Relaxed structures: CdZn6S7

In CdZn6S7, one S atom in 21 (site 4 of 7) was replaced by P, Se or I. All runs used one cell of 42 atoms, in which the atoms and the lattice relaxed.

P substituting for S (site 4 of 7) in CdZn6S7 (R3m), 1 in 21, relaxed in r2SCAN:
42
Lattice="-5.771 3.3325 0.0004 0 6.6651 0.0008 0 2.2191 -22.2173" pbc="T T T"
S -1.924 3.33 -21.181
S -3.848 6.663 -21.177
S 0.001 6.663 -21.177
Zn -1.924 3.331 -18.86
Zn -3.848 6.663 -18.854
Zn 0 6.663 -18.854
S -3.846 4.441 -18.102
S -0.002 4.441 -18.102
S -1.924 7.776 -18.102
Zn -3.837 4.436 -15.765
Zn -0.01 4.436 -15.765
Zn -1.924 7.785 -15.765
S -5.761 5.546 -15.012
S -1.924 5.565 -15.011
S -3.858 8.879 -15.012
Zn -0.033 2.238 -12.662
Zn -1.924 5.515 -12.66
Zn -3.814 8.903 -12.661
P -1.924 3.331 -11.88
S -3.848 6.663 -11.905
S -5.77 9.996 -11.904
Zn -1.924 3.332 -9.582
Zn -3.847 6.664 -9.558
Zn 0 6.664 -9.558
S -3.855 4.447 -8.776
S -5.764 7.779 -8.775
S -1.924 7.767 -8.776
Zn -3.852 4.445 -6.453
Zn -5.767 7.778 -6.453
Zn -1.924 7.77 -6.453
S -0.003 2.223 -5.685
S -1.924 5.55 -5.685
S -3.844 8.888 -5.684
Zn -0.001 2.222 -3.359
Zn -1.924 5.553 -3.359
Zn -3.846 8.887 -3.358
S -1.924 3.332 -2.586
S -3.847 6.665 -2.588
S 0 6.665 -2.588
Cd -1.924 3.334 -0.062
Cd -3.849 6.665 -0.064
Cd -5.77 9.997 -0.064

P substituting for S (site 4 of 7) in CdZn6S7 (R3m), 1 in 21, relaxed in PBEsol:
42
Lattice="-5.7351 3.3119 0.0004 0 6.6238 0.0009 0 2.205 -22.0542" pbc="T T T"
S -1.912 3.309 -21.032
S -3.824 6.621 -21.028
S -5.735 9.933 -21.027
Zn -1.912 3.31 -18.724
Zn -3.824 6.622 -18.717
Zn 0 6.622 -18.717
S -3.822 4.413 -17.973
S -0.002 4.413 -17.973
S -1.912 7.728 -17.973
Zn -3.813 4.408 -15.648
Zn -0.01 4.408 -15.648
Zn -1.912 7.737 -15.648
S -5.724 5.512 -14.903
S -1.912 5.53 -14.902
S -3.834 8.824 -14.902
Zn -0.03 2.222 -12.566
Zn -1.912 5.484 -12.564
Zn -3.793 8.846 -12.565
P -1.912 3.31 -11.796
S -3.824 6.622 -11.82
S -5.734 9.934 -11.82
Zn -1.912 3.311 -9.509
Zn -3.824 6.623 -9.49
Zn 0 6.623 -9.49
S -3.83 4.419 -8.712
S -5.729 7.73 -8.712
S -1.912 7.719 -8.713
Zn -3.828 4.418 -6.404
Zn -5.73 7.73 -6.404
Zn -1.912 7.721 -6.404
S -0.004 2.209 -5.641
S -1.912 5.515 -5.64
S -3.82 8.833 -5.64
Zn -0.001 2.208 -3.328
Zn -1.912 5.518 -3.328
Zn -3.822 8.832 -3.327
S -1.912 3.311 -2.561
S -3.824 6.623 -2.564
S 0 6.623 -2.564
Cd -1.912 3.313 -0.063
Cd -3.825 6.623 -0.065
Cd -5.734 9.935 -0.064

Se substituting for S (site 4 of 7) in CdZn6S7 (R3m), 1 in 21, relaxed in r2SCAN:
42
Lattice="-5.7896 3.3426 0 0 6.6853 -0.0001 0 2.2287 -22.219" pbc="T T T"
S -1.93 3.342 -21.193
S -3.861 6.686 -21.187
S -5.789 10.029 -21.187
Zn -1.93 3.343 -18.872
Zn -3.86 6.686 -18.864
Zn 0 6.686 -18.864
S -3.857 4.456 -18.116
S -0.003 4.456 -18.116
S -1.93 7.802 -18.116
Zn -3.855 4.454 -15.783
Zn -0.004 4.454 -15.783
Zn -1.93 7.805 -15.783
S -5.781 5.566 -15.027
S -1.93 5.582 -15.027
S -3.869 8.909 -15.027
Zn -5.724 5.533 -12.697
Zn -1.93 5.647 -12.697
Zn -3.926 8.876 -12.697
Se -1.93 3.343 -11.899
S -3.86 6.685 -11.891
S 0 6.685 -11.891
Zn -1.93 3.343 -9.472
Zn -3.86 6.685 -9.549
Zn 0 6.685 -9.549
S -3.871 4.463 -8.769
S -5.779 7.806 -8.769
S -1.93 7.787 -8.769
Zn -3.867 4.461 -6.436
Zn -5.783 7.804 -6.436
Zn -1.93 7.791 -6.437
S -0.004 2.231 -5.681
S -1.93 5.566 -5.681
S -3.855 8.916 -5.681
Zn -0.001 2.229 -3.349
Zn -1.93 5.57 -3.349
Zn -3.858 8.914 -3.349
S -1.93 3.343 -2.586
S -3.86 6.685 -2.59
S 0 6.685 -2.59
Cd -1.93 3.345 -0.058
Cd -3.861 6.684 -0.061
Cd -5.788 10.027 -0.061

Se substituting for S (site 4 of 7) in CdZn6S7 (R3m), 1 in 21, relaxed in PBEsol:
42
Lattice="-5.7529 3.3214 -0.0001 0 6.6429 -0.0001 0 2.2147 -22.0657" pbc="T T T"
S -1.918 3.321 -21.054
S -3.836 6.644 -21.048
S -5.752 9.965 -21.048
Zn -1.918 3.322 -18.747
Zn -3.836 6.644 -18.738
Zn 0 6.644 -18.738
S -3.833 4.428 -17.997
S -0.003 4.428 -17.997
S -1.918 7.753 -17.997
Zn -3.831 4.426 -15.677
Zn -0.005 4.426 -15.677
Zn -1.918 7.756 -15.677
S -5.744 5.531 -14.927
S -1.918 5.546 -14.927
S -3.844 8.852 -14.927
Zn -5.686 5.497 -12.611
Zn -1.918 5.614 -12.611
Zn -3.902 8.819 -12.611
Se -1.918 3.322 -11.817
S -3.835 6.643 -11.808
S 0 6.643 -11.808
Zn -3.835 6.643 -9.48
Zn 0 6.643 -9.48
Zn -1.918 3.322 -9.402
S -3.846 4.435 -8.706
S -1.918 7.737 -8.707
S -5.742 7.757 -8.706
Zn -3.842 4.433 -6.387
Zn -1.918 7.742 -6.387
Zn -5.746 7.754 -6.387
S -0.005 2.217 -5.638
S -1.918 5.531 -5.638
S -3.831 8.86 -5.638
Zn -0.001 2.215 -3.319
Zn -1.918 5.534 -3.319
Zn -3.834 8.858 -3.319
S -1.918 3.322 -2.562
S -3.836 6.643 -2.567
S 0 6.643 -2.567
Cd -1.918 3.324 -0.059
Cd -3.837 6.642 -0.063
Cd -5.751 9.963 -0.063

I substituting for S (site 4 of 7) in CdZn6S7 (R3m), 1 in 21, relaxed in r2SCAN:
42
Lattice="-5.839 3.3725 0 0 6.7451 0 0 2.2484 -22.4383" pbc="T T T"
S -1.946 3.372 -21.426
S -3.894 6.746 -21.419
S -5.838 10.118 -21.419
Zn -1.946 3.374 -19.117
Zn -3.893 6.747 -19.107
Zn 0 6.747 -19.107
S -3.888 4.496 -18.345
S -0.004 4.496 -18.345
S -1.946 7.876 -18.345
Zn -3.893 4.498 -16.036
Zn 0 4.498 -16.036
Zn -1.946 7.87 -16.036
S -5.827 5.616 -15.242
S -1.946 5.637 -15.242
S -3.905 8.988 -15.242
Zn -5.534 5.444 -12.978
Zn -1.946 5.973 -12.978
Zn -4.198 8.817 -12.978
I -1.946 3.373 -11.992
S -3.893 6.745 -11.982
S 0 6.745 -11.982
Zn -3.893 6.744 -9.549
Zn 0 6.744 -9.549
Zn -1.946 3.371 -9.171
S -3.922 4.513 -8.794
S -1.946 7.835 -8.794
S -5.81 7.885 -8.794
Zn -3.91 4.506 -6.408
Zn -1.946 7.847 -6.408
Zn -5.821 7.878 -6.408
S -0.009 2.253 -5.701
S -1.946 5.609 -5.701
S -3.883 8.998 -5.701
Zn -0.002 2.249 -3.336
Zn -1.946 5.618 -3.336
Zn -3.891 8.994 -3.336
S -1.946 3.372 -2.607
S -3.893 6.745 -2.613
S 0 6.745 -2.613
Cd -1.946 3.374 -0.062
Cd -3.894 6.743 -0.069
Cd -5.837 10.116 -0.069

I substituting for S (site 4 of 7) in CdZn6S7 (R3m), 1 in 21, relaxed in PBEsol:
42
Lattice="-5.7999 3.3501 0 0 6.7002 0.0001 0 2.2331 -22.2634" pbc="T T T"
S -1.933 3.349 -21.268
S -3.868 6.701 -21.261
S -5.799 10.051 -21.261
Zn -1.933 3.351 -18.971
Zn -3.867 6.702 -18.961
Zn 0 6.702 -18.961
S -3.862 4.467 -18.209
S -0.004 4.467 -18.209
S -1.933 7.823 -18.209
Zn -3.868 4.469 -15.91
Zn -5.799 7.819 -15.91
Zn -1.933 7.817 -15.91
S -5.79 5.58 -15.127
S -1.933 5.597 -15.127
S -3.876 8.93 -15.127
Zn -5.505 5.413 -12.873
Zn -1.933 5.923 -12.872
Zn -4.161 8.763 -12.873
I -1.933 3.35 -11.9
S -3.867 6.7 -11.882
S 0 6.7 -11.882
Zn -3.867 6.698 -9.475
Zn 0 6.698 -9.475
Zn -1.933 3.348 -9.115
S -3.897 4.483 -8.725
S -5.77 7.833 -8.725
S -1.933 7.78 -8.725
Zn -3.883 4.474 -6.356
Zn -5.783 7.825 -6.356
Zn -1.933 7.796 -6.356
S -0.01 2.237 -5.653
S -1.933 5.571 -5.652
S -3.857 8.938 -5.653
Zn -0.002 2.233 -3.303
Zn -1.933 5.58 -3.303
Zn -3.865 8.934 -3.303
S -1.933 3.35 -2.58
S -3.867 6.699 -2.587
S 0 6.699 -2.587
Cd -1.933 3.352 -0.064
Cd -3.868 6.699 -0.07
Cd -5.798 10.049 -0.07
